Relaxed structures: Nb2TiMoC4

Films of Nb2TiMoC4 with (100) faces were cut to different thicknesses. Each has the bulk's composition, and bare surfaces. The in-plane lattice was held at the bulk's, and all atoms relaxed.

Nb2TiMoC4 (I-4m2), relaxed in r2SCAN:
{"group": "I-4m2", "cell": {"a": 4.414, "c": 8.814}, "sites": [["C", "4e", 0, 0, 0.2506], ["C", "4f", 0, 0.5, 0.004], ["Mo", "2a", 0, 0, 0], ["Nb", "2b", 0, 0, 0.5], ["Nb", "2d", 0, 0.5, 0.75], ["Ti", "2c", 0, 0.5, 0.25]]}

Nb2TiMoC4 (I-4m2), relaxed in PBEsol:
{"group": "I-4m2", "cell": {"a": 4.383, "c": 8.751}, "sites": [["C", "4e", 0, 0, 0.25], ["C", "4f", 0, 0.5, 0.004], ["Mo", "2a", 0, 0, 0], ["Nb", "2b", 0, 0, 0.5], ["Nb", "2d", 0, 0.5, 0.75], ["Ti", "2c", 0, 0.5, 0.25]]}

Nb2TiMoC4 (I-4m2), relaxed in r2SCAN+D3(BJ)-ATM:
{"group": "I-4m2", "cell": {"a": 4.405, "c": 8.796}, "sites": [["C", "4e", 0, 0, 0.2506], ["C", "4f", 0, 0.5, 0.004], ["Mo", "2a", 0, 0, 0], ["Nb", "2b", 0, 0, 0.5], ["Nb", "2d", 0, 0.5, 0.75], ["Ti", "2c", 0, 0.5, 0.25]]}

The (100) surface of Nb2TiMoC4 (I-4m2), 4.4 Å film, relaxed in r2SCAN:
16
Lattice="8.8144 0 0 0 4.4141 0 0 0 15.1914" pbc="T T F"
C 8.774 0 6.423
C 4.442 0 6.51
C 2.22 2.207 6.482
Nb 2.237 0 6.562
Ti 6.583 0 6.579
Nb 0.01 2.207 6.557
C 6.592 2.207 6.563
Mo 4.398 2.207 6.694
Mo 8.805 0 8.498
C 2.185 0 8.628
Nb 4.417 0 8.634
Ti 2.176 2.207 8.613
Nb 6.644 2.207 8.63
C 6.628 0 8.709
C 0.035 2.207 8.681
C 4.367 2.207 8.768

The (100) surface of Nb2TiMoC4 (I-4m2), 4.4 Å film, relaxed in PBEsol:
16
Lattice="8.7514 0 0 0 4.3826 0 0 0 15.1914" pbc="T T F"
C 8.713 0 6.441
C 4.41 0 6.514
C 2.208 2.191 6.472
C 6.543 2.191 6.543
Nb 2.219 0 6.569
Ti 6.537 0 6.589
Nb 0.006 2.191 6.561
Mo 4.371 2.191 6.69
Mo 8.747 0 8.502
C 2.167 0 8.648
Nb 4.382 0 8.631
Ti 2.161 2.191 8.603
Nb 6.595 2.191 8.622
C 6.583 0 8.72
C 0.034 2.191 8.677
C 4.337 2.191 8.751

The (100) surface of Nb2TiMoC4 (I-4m2), 4.4 Å film, relaxed in r2SCAN+D3(BJ)-ATM:
16
Lattice="8.7957 0 0 0 4.4048 0 0 0 15.1914" pbc="T T F"
C 8.755 0 6.422
C 4.433 0 6.511
C 2.216 2.202 6.48
Nb 2.231 0 6.561
Ti 6.57 0 6.58
Nb 0.009 2.202 6.556
C 6.578 2.202 6.561
Mo 4.39 2.202 6.693
Mo 8.787 0 8.498
C 2.18 0 8.63
Nb 4.407 0 8.635
Ti 2.173 2.202 8.611
Nb 6.629 2.202 8.63
C 6.614 0 8.711
C 0.035 2.202 8.681
C 4.357 2.202 8.769

The (100) surface of Nb2TiMoC4 (I-4m2), 6.6 Å film, relaxed in r2SCAN:
24
Lattice="8.8144 0 0 0 4.4141 0 0 0 17.3828" pbc="T T F"
C 4.431 0 6.434
C 8.788 0 6.382
C 6.597 2.207 6.447
C 2.207 2.207 6.484
Nb 2.206 0 6.627
Ti 6.614 0 6.59
Nb 8.793 2.207 6.601
Mo 4.436 2.207 6.681
C 2.199 0 8.691
Nb 4.469 0 8.691
C 6.617 0 8.691
Mo 8.749 0 8.691
C 0.025 2.207 8.691
Ti 2.186 2.207 8.691
C 4.384 2.207 8.691
Nb 6.628 2.207 8.691
Mo 4.436 2.207 10.702
Nb 2.206 0 10.756
Ti 6.614 0 10.793
Nb 8.793 2.207 10.782
C 4.431 0 10.949
C 2.207 2.207 10.898
C 6.597 2.207 10.936
C 8.788 0 11.001

The (100) surface of Nb2TiMoC4 (I-4m2), 6.6 Å film, relaxed in PBEsol:
24
Lattice="8.7514 0 0 0 4.3826 0 0 0 17.3828" pbc="T T F"
C 4.402 0 6.443
C 8.724 0 6.405
C 2.197 2.191 6.489
C 6.547 2.191 6.457
Nb 2.193 0 6.636
Ti 6.562 0 6.607
Nb 8.734 2.191 6.614
Mo 4.4 2.191 6.685
C 2.179 0 8.691
Nb 4.422 0 8.691
C 6.573 0 8.691
Mo 8.7 0 8.691
C 0.026 2.191 8.691
Ti 2.174 2.191 8.691
C 4.351 2.191 8.691
Nb 6.579 2.191 8.691
Nb 2.193 0 10.747
Mo 4.4 2.191 10.698
Ti 6.562 0 10.776
Nb 8.734 2.191 10.769
C 4.402 0 10.94
C 2.197 2.191 10.894
C 6.547 2.191 10.926
C 8.724 0 10.978

The (100) surface of Nb2TiMoC4 (I-4m2), 6.6 Å film, relaxed in r2SCAN+D3(BJ)-ATM:
24
Lattice="8.7957 0 0 0 4.4048 0 0 0 17.3828" pbc="T T F"
C 4.42 0 6.434
C 8.769 0 6.384
C 6.583 2.202 6.447
C 2.204 2.202 6.485
Nb 2.202 0 6.629
Ti 6.6 0 6.593
Nb 8.776 2.202 6.603
Mo 4.425 2.202 6.682
C 2.194 0 8.691
Nb 4.46 0 8.691
C 6.603 0 8.691
Mo 8.73 0 8.691
C 0.026 2.202 8.691
Ti 2.181 2.202 8.691
C 4.373 2.202 8.691
Nb 6.614 2.202 8.691
Mo 4.425 2.202 10.7
Nb 2.202 0 10.754
Ti 6.6 0 10.79
Nb 8.776 2.202 10.78
C 4.42 0 10.949
C 2.204 2.202 10.898
C 6.583 2.202 10.935
C 8.769 0 10.998

The (100) surface of Nb2TiMoC4 (I-4m2), 8.8 Å film, relaxed in r2SCAN:
32
Lattice="8.8144 0 0 0 4.4141 0 0 0 19.5743" pbc="T T F"
C 8.779 0 6.45
C 2.219 2.207 6.437
C 4.438 0 6.458
C 6.586 2.207 6.454
Nb 2.225 0 6.602
Ti 6.594 0 6.6
Nb 8.798 2.207 6.585
Mo 4.43 2.207 6.669
C 2.205 0 8.627
C 0.039 2.207 8.606
C 4.376 2.207 8.63
Nb 4.449 0 8.743
C 6.609 0 8.678
Mo 8.756 0 8.75
Ti 2.193 2.207 8.73
Nb 6.633 2.207 8.761
Nb 2.226 0 10.813
Ti 6.6 0 10.844
Nb 0.042 2.207 10.831
Mo 4.349 2.207 10.825
C 8.783 0 10.944
C 2.202 2.207 10.897
C 6.612 2.207 10.947
C 4.447 0 10.968
Mo 0.023 0 12.905
Nb 4.391 0 12.989
Ti 2.187 2.207 12.974
Nb 6.632 2.207 12.972
C 2.179 0 13.12
C 6.626 0 13.137
C 0.031 2.207 13.116
C 4.372 2.207 13.124

The (100) surface of Nb2TiMoC4 (I-4m2), 8.8 Å film, relaxed in PBEsol:
32
Lattice="8.7514 0 0 0 4.3826 0 0 0 19.5743" pbc="T T F"
C 4.406 0 6.468
C 8.717 0 6.478
C 2.205 2.191 6.454
C 6.539 2.191 6.471
Nb 2.208 0 6.619
Ti 6.548 0 6.622
Nb 8.738 2.191 6.606
Mo 4.393 2.191 6.68
C 2.185 0 8.643
C 0.039 2.191 8.625
C 4.344 2.191 8.646
Nb 4.409 0 8.743
C 6.566 0 8.688
Mo 8.706 0 8.741
Ti 2.184 2.191 8.738
Nb 6.577 2.191 8.76
Nb 2.201 0 10.814
Ti 6.559 0 10.836
Nb 0.034 2.191 10.832
Mo 4.331 2.191 10.833
C 4.414 0 10.949
C 8.72 0 10.928
C 2.191 2.191 10.886
C 6.56 2.191 10.932
Mo 0.017 0 12.894
Nb 4.362 0 12.968
Ti 2.172 2.191 12.953
Nb 6.583 2.191 12.956
C 2.163 0 13.103
C 6.58 0 13.121
C 0.03 2.191 13.106
C 4.341 2.191 13.097

The (100) surface of Nb2TiMoC4 (I-4m2), 8.8 Å film, relaxed in r2SCAN+D3(BJ)-ATM:
32
Lattice="8.7957 0 0 0 4.4048 0 0 0 19.5743" pbc="T T F"
C 2.214 2.202 6.44
C 4.429 0 6.462
C 8.76 0 6.452
C 6.572 2.202 6.458
Nb 2.22 0 6.606
Ti 6.581 0 6.604
Nb 8.78 2.202 6.589
Mo 4.42 2.202 6.674
C 2.2 0 8.63
C 0.04 2.202 8.609
C 4.367 2.202 8.633
Nb 4.439 0 8.746
C 6.595 0 8.68
Ti 2.188 2.202 8.732
Mo 8.739 0 8.752
Nb 6.619 2.202 8.763
Nb 2.222 0 10.811
Ti 6.585 0 10.842
Nb 0.041 2.202 10.828
Mo 4.341 2.202 10.822
C 8.764 0 10.941
C 2.197 2.202 10.894
C 6.598 2.202 10.945
C 4.438 0 10.965
Mo 0.022 0 12.9
Nb 4.382 0 12.985
Ti 2.183 2.202 12.97
Nb 6.618 2.202 12.969
C 2.174 0 13.116
C 6.612 0 13.134
C 0.031 2.202 13.113
C 4.362 2.202 13.122

The (100) surface of Nb2TiMoC4 (I-4m2), 11.0 Å film, relaxed in r2SCAN:
40
Lattice="8.8144 0 0 0 4.4141 0 0 0 21.7657" pbc="T T F"
C 4.429 0 6.412
C 8.787 0 6.381
C 2.217 2.207 6.482
C 6.595 2.207 6.451
Nb 2.219 0 6.593
Ti 6.604 0 6.564
Nb 8.8 2.207 6.576
Mo 4.423 2.207 6.672
C 0.032 2.207 8.65
C 2.205 0 8.652
Nb 4.451 0 8.706
C 6.612 0 8.665
Mo 8.765 0 8.655
Ti 2.194 2.207 8.712
C 4.374 2.207 8.695
Nb 6.622 2.207 8.692
Nb 2.186 0 10.883
C 4.434 0 10.883
Ti 6.639 0 10.883
C 8.781 0 10.883
C 2.187 2.207 10.883
Mo 4.406 2.207 10.883
C 6.628 2.207 10.883
Nb 8.811 2.207 10.883
C 2.205 0 13.114
Nb 4.451 0 13.059
C 6.612 0 13.1
Mo 8.765 0 13.111
C 0.032 2.207 13.116
Ti 2.194 2.207 13.054
C 4.374 2.207 13.071
Nb 6.622 2.207 13.074
Mo 4.423 2.207 15.094
Nb 2.219 0 15.173
Ti 6.604 0 15.202
Nb 8.8 2.207 15.19
C 2.217 2.207 15.284
C 6.595 2.207 15.315
C 4.429 0 15.354
C 8.787 0 15.384

The (100) surface of Nb2TiMoC4 (I-4m2), 11.0 Å film, relaxed in PBEsol:
40
Lattice="8.7514 0 0 0 4.3826 0 0 0 21.7657" pbc="T T F"
C 4.399 0 6.436
C 8.724 0 6.418
C 2.203 2.191 6.502
C 6.546 2.191 6.475
Nb 2.203 0 6.617
Ti 6.556 0 6.597
Nb 8.739 2.191 6.606
Mo 4.389 2.191 6.696
C 2.184 0 8.671
Nb 4.409 0 8.72
C 6.569 0 8.684
Mo 8.715 0 8.68
C 0.032 2.191 8.67
Ti 2.18 2.191 8.724
C 4.342 2.191 8.711
Nb 6.572 2.191 8.707
Nb 2.174 0 10.883
C 4.405 0 10.883
Ti 6.586 0 10.883
C 8.718 0 10.883
C 2.179 2.191 10.883
Mo 4.376 2.191 10.883
C 6.573 2.191 10.883
Nb 8.749 2.191 10.883
Nb 4.409 0 13.046
Ti 2.18 2.191 13.042
C 2.184 0 13.094
C 6.569 0 13.082
Mo 8.715 0 13.086
C 0.032 2.191 13.096
C 4.342 2.191 13.055
Nb 6.572 2.191 13.058
Nb 2.203 0 15.149
Mo 4.389 2.191 15.07
Ti 6.556 0 15.168
Nb 8.739 2.191 15.159
C 4.399 0 15.33
C 8.724 0 15.347
C 2.203 2.191 15.264
C 6.546 2.191 15.29

The (100) surface of Nb2TiMoC4 (I-4m2), 11.0 Å film, relaxed in r2SCAN+D3(BJ)-ATM:
40
Lattice="8.7957 0 0 0 4.4048 0 0 0 21.7657" pbc="T T F"
C 4.42 0 6.417
C 8.769 0 6.385
C 2.212 2.202 6.488
C 6.58 2.202 6.455
Nb 2.214 0 6.598
Ti 6.59 0 6.571
Nb 8.781 2.202 6.582
Mo 4.415 2.202 6.678
C 2.2 0 8.656
Nb 4.442 0 8.71
C 6.598 0 8.671
Mo 8.746 0 8.661
C 0.033 2.202 8.654
Ti 2.189 2.202 8.716
C 4.364 2.202 8.699
Nb 6.608 2.202 8.698
Nb 2.182 0 10.883
C 4.425 0 10.883
Ti 6.625 0 10.883
C 8.762 0 10.883
C 2.184 2.202 10.883
Mo 4.395 2.202 10.883
C 6.613 2.202 10.883
Nb 8.794 2.202 10.883
Ti 2.189 2.202 13.05
C 2.2 0 13.109
Nb 4.442 0 13.055
C 6.598 0 13.095
Mo 8.746 0 13.105
C 0.033 2.202 13.111
C 4.364 2.202 13.067
Nb 6.608 2.202 13.068
Mo 4.415 2.202 15.088
Nb 2.214 0 15.167
Ti 6.59 0 15.195
Nb 8.781 2.202 15.184
C 4.42 0 15.349
C 2.212 2.202 15.277
C 6.58 2.202 15.311
C 8.769 0 15.38
